Relaxed structures from a DFT study of interstitial C in AlP (F-43m)

They can include metastable forms and reference structures, such as a clean host or a free molecule. Learned potentials proposed many of the starting structures, and made any amorphous part.

A periodic cell (Al27CP27, charge -1, net moment 1 μB), relaxed in HSE06:
55
Lattice="-8.2175 0 8.2175 0 8.2175 8.2175 -8.2175 8.2175 0" pbc="T T T"
Al -8.142 8.289 0.23
Al -5.778 8.253 2.648
Al -8.246 10.684 2.728
P -4.138 4.093 4.056
P -6.931 6.803 4.101
P -9.686 9.48 4.129
Al -2.72 2.735 5.398
Al -5.487 5.506 5.393
Al -8.301 8.132 5.498
Al -5.542 10.912 5.453
Al -8.223 13.699 5.497
P -6.846 4.13 6.71
P -12.241 9.491 6.668
P -4.115 6.858 6.789
P -6.902 9.524 6.833
P -9.596 12.315 6.819
P -9.641 6.734 6.869
Al -5.107 2.966 7.793
Al -2.649 5.572 8.146
Al -8.224 5.361 8.214
Al -11.002 8.162 8.2
Al -5.514 8.156 8.194
Al -8.254 10.916 8.193
Al -2.756 10.915 8.208
Al -5.512 13.684 8.197
P -12.176 12.438 9.468
P -9.587 4.01 9.611
P -6.874 6.763 9.559
P -12.433 6.884 9.59
P -9.622 9.534 9.556
P -4.143 9.527 9.566
P -6.89 12.301 9.562
P -9.591 15.07 9.602
P -14.365 10.589 9.666
C -15.485 9.249 9.921
Al -10.988 5.464 10.907
Al -8.243 8.151 10.918
Al -11.033 10.908 10.884
Al -5.508 10.918 10.914
Al -13.795 13.463 10.866
Al -8.284 13.635 10.953
Al -11.048 16.332 10.97
P -12.433 9.545 12.248
P -9.624 6.83 12.311
P -6.874 9.54 12.279
P -15.191 12.237 12.338
P -9.651 12.243 12.302
P -12.444 14.915 12.266
Al -5.52 8.134 13.637
Al -10.978 8.254 13.657
Al -8.24 10.898 13.665
Al -11.023 13.624 13.67
P -9.55 9.548 15.107
P -12.382 12.268 15.063
P -15.11 15.115 15.12

A periodic cell (Al27CP27, charge -2), relaxed in HSE06:
55
Lattice="-8.2175 0 8.2175 0 8.2175 8.2175 -8.2175 8.2175 0" pbc="T T T"
Al -0.27 0.337 0.261
Al -2.839 0.012 2.842
P -6.812 6.828 4.03
P -4.073 4.054 4.075
P -9.576 9.587 4.096
Al -5.419 5.471 5.414
Al -8.181 8.187 5.418
Al -10.948 10.895 5.507
P -6.799 4.115 6.796
P -9.557 6.819 6.794
P -4.039 6.827 6.809
P -12.378 9.494 6.806
P -6.787 9.545 6.784
P -9.493 12.268 6.758
P -7.758 14.836 7.786
Al -10.752 13.728 8.132
Al -10.972 2.776 8.198
Al -8.181 5.465 8.182
Al -10.95 8.183 8.177
Al -5.422 8.188 8.182
Al -8.169 10.908 8.171
Al -13.635 10.967 8.178
P -12.343 6.79 9.486
P -9.54 9.53 9.543
P -12.214 12.338 9.489
P -6.744 12.252 9.492
P -9.571 4.122 9.573
P -6.796 6.82 9.559
P -4.093 9.584 9.575
P -15.017 9.703 9.622
P -9.736 15.131 9.73
Al -8.12 13.731 10.726
Al -10.94 5.491 10.947
Al -13.668 8.185 10.866
Al -10.894 10.941 10.895
Al -13.625 13.625 10.901
Al -8.176 8.183 10.958
Al -5.498 10.887 10.954
Al -16.413 10.994 10.974
P -9.485 12.344 12.202
P -12.252 9.532 12.251
P -15.005 12.291 12.28
P -12.339 15 12.338
P -9.481 6.787 12.353
P -6.801 9.491 12.386
Al -13.618 10.913 13.618
Al -8.179 10.97 13.63
Al -10.895 13.625 13.618
Al -10.87 8.185 13.667
Al -16.152 13.747 13.779
Al -13.787 16.144 13.798
C -14.669 14.693 14.686
P -9.627 9.706 15.012
P -12.269 12.286 14.997
Al -13.755 13.739 16.159

A periodic cell (Al27CP27, charge +4), relaxed in HSE06:
55
Lattice="-8.2175 0 8.2175 0 8.2175 8.2175 -8.2175 8.2175 0" pbc="T T T"
Al -0.081 0.074 0.088
Al -5.587 5.594 0.082
Al -2.546 2.565 0.152
Al -2.543 0.179 2.544
Al -0.144 2.572 2.552
Al -8.161 5.451 2.749
Al -5.478 2.771 2.77
Al -2.774 5.488 2.779
Al -5.457 8.162 2.753
P -4.106 4.107 4.11
P -6.823 6.82 4.103
P -9.559 9.588 4.166
Al -8.165 2.731 5.462
Al -2.764 2.768 5.48
Al -10.685 5.478 5.499
Al -5.466 5.458 5.472
Al -8.164 8.152 5.475
Al -2.748 8.164 5.463
Al -5.505 10.677 5.511
Al -5.595 0.089 5.597
Al -0.08 5.593 5.589
P -6.822 4.087 6.826
P -4.096 6.819 6.828
P -12.291 9.57 6.834
P -9.564 12.297 6.832
P -9.542 6.89 6.904
P -6.903 9.526 6.909
Al -5.457 2.729 8.168
Al -2.74 5.45 8.165
Al -8.157 5.463 8.16
Al -10.953 8.236 8.243
Al -5.468 8.152 8.166
Al -8.238 10.95 8.243
P -6.9 6.893 9.542
P -12.285 12.279 9.534
P -9.58 4.184 9.58
P -12.298 6.841 9.577
P -14.999 9.595 9.608
P -9.598 9.597 9.6
P -4.166 9.59 9.564
P -6.83 12.298 9.57
P -9.605 14.992 9.611
Al -5.493 5.478 10.681
Al -8.24 8.237 10.956
Al -10.956 10.944 10.962
P -9.574 6.844 12.301
P -12.301 9.543 12.304
P -6.834 9.572 12.294
P -9.533 12.283 12.292
P -12.535 14.753 12.537
P -14.763 12.529 12.564
C -13.314 13.327 13.299
P -12.573 12.542 14.756
P -9.602 9.594 15.005
P -15.164 15.161 15.167

A periodic cell (Al27CP27, charge +3, net moment 1 μB), relaxed in HSE06:
55
Lattice="-8.2175 0 8.2175 0 8.2175 8.2175 -8.2175 8.2175 0" pbc="T T T"
Al -5.56 5.56 0.04
Al -0.051 0.045 0.058
Al -2.559 2.565 0.153
Al -2.598 0.069 2.612
Al -0.088 2.599 2.602
Al -8.165 5.448 2.742
Al -5.463 8.166 2.749
Al -5.486 2.763 2.769
Al -2.772 5.499 2.776
P -4.102 4.104 4.109
P -6.83 6.823 4.108
P -9.572 9.576 4.155
Al -8.178 2.739 5.469
Al -2.759 2.758 5.487
Al -10.725 5.475 5.478
Al -5.469 5.457 5.474
Al -8.174 8.164 5.481
Al -2.754 8.174 5.472
Al -5.494 10.724 5.491
Al -5.555 0.062 5.554
Al -0.054 5.564 5.562
P -6.832 4.097 6.839
P -4.104 6.822 6.838
P -12.303 9.579 6.842
P -9.574 12.305 6.836
P -9.554 6.881 6.893
P -6.886 9.539 6.895
Al -5.46 2.73 8.178
Al -2.737 5.449 8.174
Al -8.174 5.468 8.179
Al -10.962 8.231 8.24
Al -5.472 8.164 8.182
Al -8.232 10.956 8.236
P -12.287 12.282 9.544
P -9.576 4.167 9.6
P -12.315 6.841 9.578
P -6.893 6.886 9.561
P -15.011 9.586 9.598
P -9.592 9.594 9.592
P -4.151 9.569 9.594
P -6.829 12.306 9.573
P -9.585 15 9.593
Al -5.476 5.472 10.719
Al -8.242 8.238 10.968
Al -10.954 10.94 10.961
P -9.585 6.852 12.319
P -12.304 9.544 12.302
P -6.847 9.585 12.309
P -9.541 12.288 12.291
P -12.511 14.848 12.508
P -14.814 12.54 12.557
C -13.28 13.336 13.227
P -12.58 12.563 14.759
P -9.597 9.591 15.02
P -15.136 15.145 15.133

A periodic cell (Al27CP27), relaxed in HSE06:
55
Lattice="-8.2175 0 8.2175 0 8.2175 8.2175 -8.2175 8.2175 0" pbc="T T T"
Al -5.512 5.457 0.068
Al -10.339 8.629 2.537
Al -5.481 2.71 2.837
Al -8.219 5.49 2.787
Al -2.762 5.498 2.787
Al -5.488 8.23 2.784
P -4.12 4.124 4.163
P -6.851 6.858 4.16
P -9.419 9.77 4.274
Al -8.257 2.794 5.466
Al -5.489 5.486 5.542
Al -2.773 8.211 5.535
Al -8.186 8.209 5.57
Al -5.524 10.91 5.568
Al -10.992 10.992 5.569
Al -8.288 13.67 5.572
P -9.693 6.864 6.804
P -12.375 9.532 6.818
P -6.885 4.125 6.879
P -4.125 6.848 6.931
P -6.841 9.552 6.994
P -9.647 12.338 6.982
Al -8.115 0.049 8.129
Al -10.95 2.777 8.204
Al -8.291 5.5 8.214
Al -10.99 8.236 8.242
Al -13.701 10.953 8.223
Al -8.248 10.944 8.306
Al -5.478 8.147 8.36
Al -11.024 13.725 8.368
P -9.409 15.098 9.48
P -9.617 4.126 9.621
P -12.352 6.857 9.623
P -15.063 9.607 9.612
P -4.068 9.603 9.647
P -6.916 6.797 9.669
P -9.64 9.588 9.653
P -12.429 12.341 9.686
P -6.849 12.295 9.675
Al -8.159 2.822 10.975
Al -8.254 8.214 11.002
Al -11.011 10.98 10.993
P -11.96 15.354 11.078
Al -13.782 13.708 11.184
P -9.613 6.85 12.392
P -6.855 9.541 12.394
P -12.348 9.596 12.387
P -9.703 12.43 12.351
P -15.125 12.294 12.458
C -12.735 14.85 12.539
Al -11.235 13.848 13.62
Al -13.646 16.233 13.638
P -9.593 9.616 15.061
P -12.372 12.343 15.088
P -15.045 15.025 15.07

A periodic cell (Al27CP27, charge +2), relaxed in DD-RSH-CAM:
55
Lattice="-8.2175 0 8.2175 0 8.2175 8.2175 -8.2175 8.2175 0" pbc="T T T"
Al -0.152 2.684 2.708
Al -2.703 5.437 2.765
Al -5.176 7.887 3.071
P -4.121 4.107 4.103
P -6.903 6.817 4.144
P -9.631 9.538 4.106
Al -2.705 2.753 5.44
Al -5.475 5.472 5.479
Al -8.242 8.236 5.508
Al -2.699 8.181 5.514
Al -5.549 10.977 5.484
Al -8.205 13.691 5.484
P -6.897 4.136 6.821
P -9.608 6.84 6.836
P -4.119 6.852 6.849
P -12.276 9.558 6.787
P -9.584 12.331 6.842
P -6.862 9.585 6.852
Al -5.164 3.049 7.898
Al -8.232 5.511 8.229
Al -2.705 5.507 8.195
Al -10.915 8.226 8.221
Al -5.495 8.22 8.219
Al -8.22 10.959 8.21
Al -2.822 10.978 8.203
Al -5.54 13.688 8.206
Al -0.125 8.245 8.268
P -9.619 4.11 9.533
P -12.294 6.798 9.551
P -6.862 6.858 9.584
C -15.708 9.578 9.623
P -14.088 9.561 9.562
P -9.571 9.589 9.585
P -4.134 9.587 9.58
P -6.86 12.318 9.588
P -12.282 12.377 9.633
P -9.623 15.068 9.638
Al -5.489 10.95 10.949
Al -8.231 13.663 10.938
Al -5.54 5.479 10.964
Al -8.22 8.212 10.96
Al -2.819 8.202 10.972
Al -10.895 10.957 10.952
P -9.579 6.84 12.332
P -6.858 9.591 12.314
P -15.131 12.27 12.261
P -9.599 12.351 12.345
P -12.389 15.051 12.336
P -12.291 9.644 12.374
Al -5.527 8.216 13.689
Al -8.225 10.944 13.659
Al -11.001 13.704 13.695
P -12.385 12.349 15.045
P -9.617 9.649 15.069
P -15.109 15.135 15.122

A periodic cell (Al27CP27, charge +1, net moment 1 μB), relaxed in DD-RSH-CAM:
55
Lattice="-8.2175 0 8.2175 0 8.2175 8.2175 -8.2175 8.2175 0" pbc="T T T"
Al -5.477 2.735 2.742
Al -0.213 2.721 2.679
Al -2.701 5.444 2.769
Al -5.215 7.954 2.898
P -4.107 4.105 4.115
P -6.854 6.832 4.112
P -9.637 9.56 4.12
Al -5.541 10.967 5.448
Al -5.504 0.007 5.504
Al -8.206 2.728 5.476
Al -5.473 5.466 5.484
Al -8.219 8.231 5.469
Al -2.727 8.194 5.486
Al -10.926 10.968 5.469
P -9.571 6.838 6.821
P -4.115 6.853 6.846
P -12.252 9.562 6.813
P -6.854 9.585 6.837
P -9.567 12.341 6.845
P -6.847 4.106 6.858
Al -5.197 2.94 8.05
Al -8.209 5.497 8.22
Al -2.711 5.501 8.201
Al -10.893 8.208 8.217
Al -5.483 8.225 8.213
Al -8.206 10.96 8.208
Al -2.811 10.979 8.189
Al -5.511 13.691 8.208
Al -0.178 8.251 8.295
P -9.647 4.151 9.519
P -12.231 6.755 9.542
P -14.277 9.521 9.547
P -6.848 6.861 9.582
C -15.923 9.63 9.608
P -9.555 9.588 9.587
P -4.121 9.591 9.585
P -6.846 12.321 9.591
P -12.25 12.399 9.642
P -9.637 15.039 9.645
Al -5.524 5.476 10.966
Al -8.204 8.214 10.968
Al -2.802 8.202 10.982
Al -10.896 10.957 10.957
Al -8.215 13.67 10.952
P -9.568 6.846 12.339
P -12.299 9.624 12.34
P -6.842 9.591 12.333
P -15.144 12.276 12.25
P -12.383 15.054 12.348
P -9.576 12.337 12.353
Al -16.404 13.708 13.712
Al -10.979 13.701 13.692
P -9.634 9.629 15.046
P -12.385 12.342 15.022
P -15.105 15.153 15.155

A periodic cell (Al27CP27, net moment 2 μB), relaxed in DD-RSH-CAM:
55
Lattice="-8.2175 0 8.2175 0 8.2175 8.2175 -8.2175 8.2175 0" pbc="T T T"
Al -2.524 0.165 2.586
Al -5.472 2.761 2.775
Al -0.005 2.76 2.757
Al -8.17 5.477 2.761
Al -2.742 5.495 2.766
P -4.113 4.136 4.141
P -6.832 6.867 4.136
P -9.553 9.642 4.159
Al -8.177 2.732 5.523
Al -2.781 2.735 5.511
Al -5.477 5.494 5.521
Al -8.194 8.233 5.508
Al -2.737 8.243 5.511
Al -5.489 10.965 5.496
Al -8.275 13.688 5.532
Al -10.749 5.375 5.569
P -12.395 9.549 6.817
P -6.829 4.119 6.895
P -9.558 6.891 6.912
P -4.096 6.864 6.879
P -6.85 9.618 6.892
P -9.657 12.331 6.9
Al -10.968 2.781 8.214
Al -13.697 5.506 8.233
Al -11.003 8.239 8.227
Al -5.473 8.226 8.232
Al -16.416 8.251 8.245
Al -8.247 10.976 8.245
Al -8.204 5.489 8.251
Al -13.659 10.978 8.266
Al -10.991 13.712 8.298
P -9.595 4.131 9.603
P -12.336 6.864 9.617
P -6.887 6.907 9.585
P -15.057 9.624 9.616
P -9.635 9.613 9.595
P -4.113 9.628 9.589
P -6.827 12.325 9.59
P -9.502 15.065 9.565
P -12.393 12.416 9.709
Al -13.695 8.244 10.982
Al -8.259 8.253 10.971
Al -10.978 10.993 10.981
Al -5.663 5.562 11.089
P -11.654 14.895 12.067
P -6.882 9.631 12.32
P -9.494 12.267 12.336
P -9.601 6.869 12.358
P -12.325 9.61 12.355
P -15.14 12.3 12.39
C -13.296 15.058 12.488
Al -5.679 8.183 13.72
P -12.329 12.373 15.049
P -9.584 9.616 15.099
P -15.147 15.049 15.141

A periodic cell (Al27CP27, charge -1, net moment 1 μB), relaxed in DD-RSH-CAM:
55
Lattice="-8.2175 0 8.2175 0 8.2175 8.2175 -8.2175 8.2175 0" pbc="T T T"
Al -8.14 8.29 0.231
Al -5.777 8.253 2.648
Al -8.246 10.683 2.728
P -4.138 4.093 4.057
P -6.931 6.803 4.1
P -9.685 9.48 4.128
Al -2.719 2.734 5.398
Al -5.487 5.506 5.393
Al -8.301 8.132 5.499
Al -5.542 10.912 5.452
Al -8.223 13.698 5.497
P -6.846 4.13 6.71
P -12.24 9.491 6.668
P -4.115 6.858 6.789
P -6.902 9.525 6.833
P -9.597 12.316 6.819
P -9.641 6.734 6.87
Al -5.107 2.965 7.792
Al -2.65 5.572 8.149
Al -8.224 5.362 8.214
Al -11.002 8.162 8.2
Al -5.514 8.156 8.194
Al -8.254 10.916 8.193
Al -2.756 10.915 8.208
Al -5.512 13.684 8.197
P -12.178 12.437 9.469
P -9.586 4.01 9.612
P -6.874 6.764 9.559
P -12.433 6.884 9.59
P -9.621 9.534 9.556
P -4.143 9.528 9.566
P -6.89 12.301 9.562
P -9.59 15.072 9.601
P -14.365 10.589 9.666
C -15.485 9.25 9.922
Al -10.988 5.464 10.907
Al -8.244 8.151 10.919
Al -11.033 10.907 10.884
Al -5.508 10.918 10.914
Al -13.797 13.464 10.865
Al -8.284 13.635 10.953
Al -11.048 16.332 10.97
P -12.433 9.545 12.248
P -9.623 6.83 12.312
P -6.874 9.54 12.279
P -15.191 12.236 12.336
P -9.651 12.243 12.301
P -12.445 14.915 12.265
Al -5.52 8.134 13.637
Al -10.978 8.253 13.657
Al -8.24 10.898 13.665
Al -11.023 13.624 13.67
P -9.55 9.548 15.108
P -12.381 12.268 15.063
P -15.11 15.116 15.12

A periodic cell (Al27CP27, charge -2), relaxed in DD-RSH-CAM:
55
Lattice="-8.2175 0 8.2175 0 8.2175 8.2175 -8.2175 8.2175 0" pbc="T T T"
Al -0.27 0.338 0.26
Al -2.838 0.009 2.841
P -6.812 6.828 4.031
P -4.073 4.053 4.075
P -9.577 9.587 4.095
Al -5.418 5.47 5.413
Al -8.182 8.188 5.418
Al -10.947 10.895 5.508
P -6.799 4.115 6.796
P -9.557 6.819 6.794
P -4.04 6.828 6.809
P -12.379 9.493 6.806
P -6.787 9.546 6.784
P -9.492 12.27 6.758
P -7.757 14.836 7.786
Al -10.753 13.728 8.131
Al -10.972 2.776 8.197
Al -8.181 5.465 8.182
Al -10.95 8.184 8.177
Al -5.423 8.189 8.182
Al -8.17 10.908 8.171
Al -13.635 10.967 8.178
P -12.344 6.79 9.486
P -9.54 9.53 9.543
P -12.214 12.338 9.488
P -6.744 12.254 9.491
P -9.571 4.122 9.573
P -6.796 6.82 9.559
P -4.092 9.584 9.575
P -15.017 9.703 9.622
P -9.734 15.129 9.729
Al -8.119 13.731 10.727
Al -10.94 5.491 10.947
Al -13.668 8.185 10.866
Al -10.894 10.94 10.895
Al -13.625 13.624 10.9
Al -8.176 8.184 10.958
Al -5.499 10.887 10.953
Al -16.412 10.994 10.975
P -9.485 12.344 12.202
P -12.252 9.532 12.251
P -15.005 12.291 12.281
P -12.341 15 12.34
P -9.481 6.787 12.353
P -6.801 9.491 12.387
Al -13.618 10.912 13.618
Al -8.179 10.97 13.63
Al -10.895 13.625 13.618
Al -10.87 8.184 13.667
Al -16.152 13.747 13.779
Al -13.789 16.144 13.8
C -14.67 14.692 14.687
P -9.627 9.706 15.011
P -12.27 12.286 14.997
Al -13.754 13.739 16.159

A periodic cell (Al27CP27, charge +4), relaxed in DD-RSH-CAM:
55
Lattice="-8.2175 0 8.2175 0 8.2175 8.2175 -8.2175 8.2175 0" pbc="T T T"
Al -0.082 0.075 0.089
Al -5.587 5.594 0.083
Al -2.544 2.564 0.153
Al -2.542 0.18 2.543
Al -0.145 2.571 2.55
Al -8.16 5.451 2.749
Al -5.477 2.771 2.771
Al -2.775 5.488 2.779
Al -5.457 8.161 2.754
P -4.106 4.107 4.111
P -6.823 6.82 4.104
P -9.558 9.588 4.168
Al -8.165 2.731 5.462
Al -2.764 2.768 5.48
Al -10.685 5.477 5.498
Al -5.466 5.458 5.473
Al -8.163 8.151 5.476
Al -2.749 8.163 5.462
Al -5.504 10.677 5.511
Al -5.595 0.09 5.597
Al -0.081 5.594 5.589
P -6.821 4.087 6.826
P -4.096 6.818 6.828
P -12.29 9.57 6.834
P -9.564 12.296 6.832
P -9.542 6.89 6.904
P -6.903 9.526 6.909
Al -5.457 2.729 8.168
Al -2.74 5.449 8.165
Al -8.157 5.463 8.16
Al -10.953 8.236 8.243
Al -5.468 8.151 8.166
Al -8.238 10.95 8.243
P -6.9 6.893 9.542
P -12.284 12.278 9.532
P -9.58 4.187 9.58
P -12.297 6.842 9.577
P -14.998 9.594 9.608
P -9.598 9.597 9.601
P -4.168 9.59 9.563
P -6.83 12.298 9.57
P -9.605 14.99 9.611
Al -5.492 5.477 10.681
Al -8.239 8.237 10.956
Al -10.957 10.945 10.963
P -9.574 6.845 12.301
P -12.3 9.543 12.304
P -6.834 9.573 12.293
P -9.532 12.282 12.291
P -12.536 14.753 12.539
P -14.763 12.531 12.567
C -13.317 13.33 13.302
P -12.575 12.544 14.756
P -9.602 9.594 15.003
P -15.165 15.162 15.167

A periodic cell (Al27CP27, charge +3, net moment 1 μB), relaxed in DD-RSH-CAM:
55
Lattice="-8.2175 0 8.2175 0 8.2175 8.2175 -8.2175 8.2175 0" pbc="T T T"
Al -5.559 5.56 0.04
Al -0.051 0.045 0.058
Al -2.558 2.565 0.153
Al -2.597 0.067 2.612
Al -0.086 2.598 2.602
Al -8.165 5.448 2.742
Al -5.463 8.166 2.75
Al -5.485 2.762 2.769
Al -2.771 5.498 2.776
P -4.102 4.105 4.109
P -6.83 6.823 4.108
P -9.571 9.576 4.155
Al -8.179 2.738 5.469
Al -2.758 2.757 5.486
Al -10.726 5.476 5.478
Al -5.469 5.457 5.474
Al -8.174 8.163 5.481
Al -2.754 8.174 5.471
Al -5.495 10.723 5.491
Al -5.555 0.063 5.553
Al -0.054 5.563 5.562
P -6.832 4.096 6.839
P -4.104 6.822 6.838
P -12.302 9.579 6.842
P -9.574 12.304 6.836
P -9.553 6.881 6.893
P -6.886 9.538 6.895
Al -5.46 2.73 8.178
Al -2.737 5.449 8.174
Al -8.174 5.467 8.179
Al -10.961 8.231 8.24
Al -5.471 8.164 8.182
Al -8.231 10.955 8.236
P -12.287 12.282 9.544
P -9.576 4.168 9.6
P -12.315 6.841 9.578
P -6.893 6.886 9.56
P -15.01 9.585 9.597
P -9.592 9.594 9.592
P -4.152 9.569 9.594
P -6.828 12.306 9.573
P -9.583 14.999 9.591
Al -5.476 5.472 10.72
Al -8.241 8.237 10.968
Al -10.954 10.939 10.961
P -9.585 6.853 12.319
P -12.305 9.544 12.302
P -6.846 9.586 12.308
P -9.541 12.288 12.29
P -12.512 14.848 12.509
P -14.813 12.54 12.561
C -13.292 13.349 13.239
P -12.582 12.563 14.757
P -9.596 9.59 15.019
P -15.136 15.146 15.132

A periodic cell (Al27CP27), relaxed in DD-RSH-CAM:
55
Lattice="-8.2175 0 8.2175 0 8.2175 8.2175 -8.2175 8.2175 0" pbc="T T T"
Al -5.512 5.457 0.068
Al -10.339 8.629 2.539
Al -5.481 2.71 2.838
Al -8.219 5.489 2.788
Al -2.762 5.498 2.787
Al -5.488 8.23 2.784
P -4.12 4.124 4.163
P -6.85 6.858 4.16
P -9.418 9.771 4.275
Al -8.257 2.794 5.467
Al -5.489 5.485 5.542
Al -2.772 8.211 5.535
Al -8.186 8.208 5.571
Al -5.524 10.91 5.569
Al -10.992 10.992 5.569
Al -8.288 13.67 5.572
P -9.693 6.864 6.804
P -12.375 9.533 6.818
P -6.885 4.125 6.88
P -4.125 6.848 6.93
P -6.841 9.552 6.995
P -9.647 12.339 6.982
Al -8.116 0.048 8.129
Al -10.95 2.776 8.204
Al -8.291 5.499 8.214
Al -10.989 8.236 8.242
Al -13.701 10.952 8.223
Al -8.248 10.944 8.306
Al -5.478 8.146 8.36
Al -11.026 13.726 8.367
P -9.411 15.097 9.48
P -9.617 4.126 9.621
P -12.352 6.857 9.623
P -15.064 9.607 9.612
P -4.07 9.602 9.647
P -6.916 6.797 9.67
P -9.64 9.588 9.652
P -12.43 12.342 9.686
P -6.849 12.295 9.675
Al -8.159 2.823 10.975
Al -8.254 8.214 11.002
Al -11.011 10.979 10.993
P -11.959 15.354 11.079
Al -13.781 13.708 11.185
P -9.612 6.85 12.392
P -6.856 9.541 12.394
P -12.348 9.596 12.387
P -9.703 12.43 12.35
P -15.124 12.295 12.457
C -12.735 14.85 12.537
Al -11.235 13.849 13.619
Al -13.645 16.233 13.637
P -9.593 9.616 15.061
P -12.372 12.344 15.087
P -15.044 15.025 15.069

A periodic cell (Al27CP27, net moment 2 μB), relaxed in HSE06:
55
Lattice="-8.2175 0 8.2175 0 8.2175 8.2175 -8.2175 8.2175 0" pbc="T T T"
Al -0.195 0.096 0.108
Al -0.205 2.716 2.74
Al -8.226 5.5 2.746
Al -5.476 2.77 2.764
P -4.109 4.147 4.134
P -6.853 6.898 4.093
P -9.661 9.577 4.168
Al -8.212 2.761 5.491
Al -2.713 2.782 5.486
Al -10.982 5.501 5.499
Al -5.493 5.521 5.477
Al -13.722 8.245 5.542
Al -8.22 8.252 5.489
Al -5.523 10.983 5.474
P -9.568 6.855 6.846
P -12.231 9.596 6.809
P -6.843 4.143 6.855
P -4.119 6.876 6.858
P -6.862 9.615 6.868
P -9.577 12.367 6.867
Al -5.246 2.901 8.065
Al -11.003 2.792 8.212
Al -13.726 5.535 8.239
Al -8.211 5.501 8.242
Al -2.737 5.512 8.225
Al -10.909 8.225 8.233
Al -5.482 8.246 8.232
Al -8.221 10.988 8.24
P -14.379 9.436 9.356
P -9.634 4.167 9.568
P -12.236 6.803 9.592
P -6.849 6.876 9.602
P -9.572 9.609 9.615
P -4.121 9.621 9.602
P -12.285 12.398 9.628
P -6.847 12.356 9.608
P -9.66 15.054 9.643
C -16.047 9.627 9.681
Al -10.92 5.483 10.994
Al -5.519 5.481 10.981
Al -8.207 8.237 10.989
Al -2.802 8.222 10.999
Al -10.931 10.985 10.977
Al -13.487 8.113 11.058
P -15.134 12.294 12.286
P -9.572 6.875 12.362
P -12.292 9.638 12.377
P -6.839 9.615 12.354
P -9.582 12.367 12.357
P -12.389 15.072 12.371
Al -10.95 8.237 13.721
Al -16.403 13.728 13.729
P -9.637 9.656 15.046
P -12.391 12.371 15.064
P -15.133 15.171 15.168

A periodic cell (Al27CP27, net moment 2 μB), relaxed in DD-RSH-CAM:
55
Lattice="-8.2175 0 8.2175 0 8.2175 8.2175 -8.2175 8.2175 0" pbc="T T T"
Al -0.194 0.096 0.108
Al -0.207 2.717 2.741
Al -8.225 5.499 2.746
Al -5.475 2.769 2.764
P -4.109 4.147 4.134
P -6.852 6.898 4.093
P -9.661 9.576 4.168
Al -8.211 2.761 5.49
Al -2.714 2.781 5.487
Al -10.981 5.501 5.499
Al -5.492 5.521 5.477
Al -13.722 8.245 5.543
Al -8.219 8.251 5.489
Al -5.522 10.983 5.474
P -9.567 6.855 6.846
P -12.232 9.596 6.811
P -6.842 4.144 6.855
P -4.118 6.877 6.858
P -6.861 9.615 6.868
P -9.577 12.367 6.868
Al -5.25 2.899 8.067
Al -11.002 2.791 8.212
Al -13.725 5.535 8.238
Al -8.211 5.501 8.241
Al -2.737 5.511 8.226
Al -10.909 8.226 8.233
Al -5.482 8.246 8.232
Al -8.22 10.987 8.24
P -14.387 9.436 9.356
P -9.633 4.167 9.568
P -12.236 6.804 9.592
P -6.848 6.876 9.603
P -9.572 9.609 9.615
P -4.121 9.621 9.602
P -12.285 12.397 9.627
P -6.846 12.356 9.608
P -9.659 15.055 9.642
C -16.054 9.628 9.683
Al -10.92 5.484 10.993
Al -5.519 5.48 10.981
Al -8.206 8.237 10.989
Al -2.801 8.221 10.999
Al -10.931 10.985 10.976
Al -13.488 8.115 11.056
P -15.134 12.294 12.286
P -9.572 6.875 12.362
P -12.291 9.638 12.377
P -6.838 9.615 12.354
P -9.582 12.367 12.357
P -12.389 15.072 12.371
Al -10.949 8.238 13.72
Al -16.404 13.727 13.729
P -9.635 9.656 15.046
P -12.39 12.371 15.064
P -15.133 15.17 15.167

A periodic cell (Al27CP27, charge -1, atomic moments summing to 0.4 μB), relaxed in r2SCAN:
55
Lattice="-8.2175 0 8.2175 0 8.2175 8.2175 -8.2175 8.2175 0" pbc="T T T"
Al -0.363 0.431 0.216
Al -2.806 0.067 2.822
P -6.822 6.875 4.027
P -4.079 4.127 4.081
P -9.575 9.652 4.113
Al -8.176 2.797 5.407
Al -5.444 5.521 5.42
Al -8.182 8.236 5.418
Al -10.928 11.005 5.508
P -6.816 4.158 6.796
P -9.557 6.871 6.788
P -4.071 6.885 6.808
P -12.353 9.558 6.793
P -6.803 9.604 6.784
P -9.473 12.406 6.815
P -7.533 15.014 7.84
Al -10.977 2.826 8.2
Al -5.454 2.764 8.156
Al -8.188 5.516 8.178
Al -2.661 5.537 8.178
Al -10.948 8.224 8.172
Al -5.442 8.25 8.184
Al -8.161 10.969 8.187
P -12.328 6.82 9.483
P -9.543 9.582 9.53
P -12.266 12.341 9.498
P -6.735 12.297 9.514
P -9.565 4.164 9.564
P -6.805 6.871 9.552
P -4.084 9.628 9.566
P -15.057 9.72 9.605
P -9.707 15.162 9.691
Al -13.683 8.211 10.845
Al -8.13 13.75 10.765
Al -10.924 5.53 10.948
Al -8.179 8.236 10.946
Al -10.9 10.971 10.888
Al -13.63 13.691 10.89
Al -8.204 2.824 10.981
Al -5.472 10.932 10.962
P -12.283 9.573 12.222
P -9.503 12.371 12.202
P -14.986 12.343 12.28
P -12.315 15.051 12.308
P -9.478 6.847 12.361
P -6.803 9.543 12.372
Al -10.917 8.229 13.641
Al -13.621 10.942 13.621
Al -10.881 13.683 13.608
Al -16.134 13.792 13.745
Al -13.75 16.223 13.747
C -14.634 14.762 14.704
P -9.676 9.765 14.958
P -12.247 12.319 14.964
Al -13.699 13.716 16.169
